Relaxed structures: ZrTiSi2

Biaxial strain was applied to ZrTiSi2 in the (100) plane. Positive strain is tensile. Indices refer to the conventional cell of the ordered crystal (P21/m). The atoms and the rest of the lattice relaxed, so that the only stress is the imposed one.

ZrTiSi2 (P21/m), -1% biaxial strain in the (100) plane, relaxed in PBE (VASP):
{"group": "P2_1/m", "cell": {"a": 5.21, "b": 3.686, "c": 6.743, "beta": 91.16}, "sites": [["Si", "2e", 0.1489, 0.25, 0.4648], ["Si", "2e", 0.3642, 0.25, 0.9488], ["Ti", "2e", 0.3762, 0.75, 0.6745], ["Zr", "2e", 0.1287, 0.75, 0.1766]]}

ZrTiSi2 (P21/m), -0.5% biaxial strain in the (100) plane, relaxed in PBE (VASP):
{"group": "P2_1/m", "cell": {"a": 5.196, "b": 3.705, "c": 6.777, "beta": 91.17}, "sites": [["Si", "2e", 0.1493, 0.25, 0.4648], ["Si", "2e", 0.3638, 0.25, 0.9494], ["Ti", "2e", 0.3753, 0.75, 0.6753], ["Zr", "2e", 0.1291, 0.75, 0.1774]]}

ZrTiSi2 (P21/m), +0.5% biaxial strain in the (100) plane, relaxed in PBE (VASP):
{"group": "P2_1/m", "cell": {"a": 5.169, "b": 3.742, "c": 6.845, "beta": 91.19}, "sites": [["Si", "2e", 0.1502, 0.25, 0.4648], ["Si", "2e", 0.363, 0.25, 0.9507], ["Ti", "2e", 0.3735, 0.75, 0.677], ["Zr", "2e", 0.1299, 0.75, 0.1791]]}

ZrTiSi2 (P21/m), +1% biaxial strain in the (100) plane, relaxed in PBE (VASP):
{"group": "P2_1/m", "cell": {"a": 5.156, "b": 3.761, "c": 6.879, "beta": 91.19}, "sites": [["Si", "2e", 0.1506, 0.25, 0.4648], ["Si", "2e", 0.3625, 0.25, 0.9514], ["Ti", "2e", 0.3727, 0.75, 0.6779], ["Zr", "2e", 0.1304, 0.75, 0.18]]}

ZrTiSi2 (P21/m), +1% biaxial strain in the (100) plane, other dimensions held, relaxed in PBE (VASP):
{"group": "P2_1/m", "cell": {"a": 5.183, "b": 3.761, "c": 6.879, "beta": 91.19}, "sites": [["Si", "2e", 0.1503, 0.25, 0.4647], ["Si", "2e", 0.3628, 0.25, 0.951], ["Ti", "2e", 0.3731, 0.75, 0.6773], ["Zr", "2e", 0.1301, 0.75, 0.1794]]}
